Crystal record: Al3GaSb2Bi2 (C2)

This crystal was built from Ga2SbBi (I-42d; itself made from GaSb by substitution) by replacing 75% of the Ga by Al in an ordered pattern.

We optimised the atoms and lattice with plane-wave PBE in VASP, keeping the symmetry. We then ran the hybrid HSE06 (VASP) on the result. For comparison we relaxed it with the machine-learned potential PET-OMat-S+D3(BJ).

Computing times, on virtual CPUs of a shared server
Method | k-points | One run
PBE (VASP) | 6×6×6 | 4.4 min on 2 CPUs
HSE06 (VASP) | 3×3×3 | 12 min on 4 CPUs
PET-OMat-S+D3(BJ) | n/a | 1.5 s on 1 CPU
One run is the wall time to compute the 8-atom cell from scratch, at fixed geometry with those k-points, plus any analysis of its bands, orbitals and charges, which differs between methods.

Spin-orbit coupling is left out of the properties listed below, though the crystal holds Bi.

Property | PBE | HSE06 | PET-OMat-S+D3(BJ)
Band gap (eV) | 0.00 | 0.55 | n/a
Formation energy (eV/atom) | −0.054 | n/a | 0.058
Volume per atom (Å³) | 31.73 | n/a | 30.59
Bulk modulus (GPa) | n/a | n/a | 47

It has no band gap in PBE.

At 0 K, PET-OMat-S+D3(BJ) finds no imaginary vibration in a supercell of 64 atoms. Its PBE energy of mixing from Ga2SbBi and Al2SbBi in the I-42d structure is +3 meV/atom.

{"space_group": "C2 (No. 5)", "abc_angstrom": [14.147, 6.334, 6.334], "angles": [90, 116.56, 90], "sites": [["Al", "4c", 0.25, 0.1249, 0.2402], ["Al", "2b", 0, 0.1157, 0.5], ["Ga", "2a", 0, 0.6344, 0], ["Sb", "4c", 0.3751, 0.375, 0.1251], ["Bi", "4c", 0.1253, 0.375, 0.3753]]}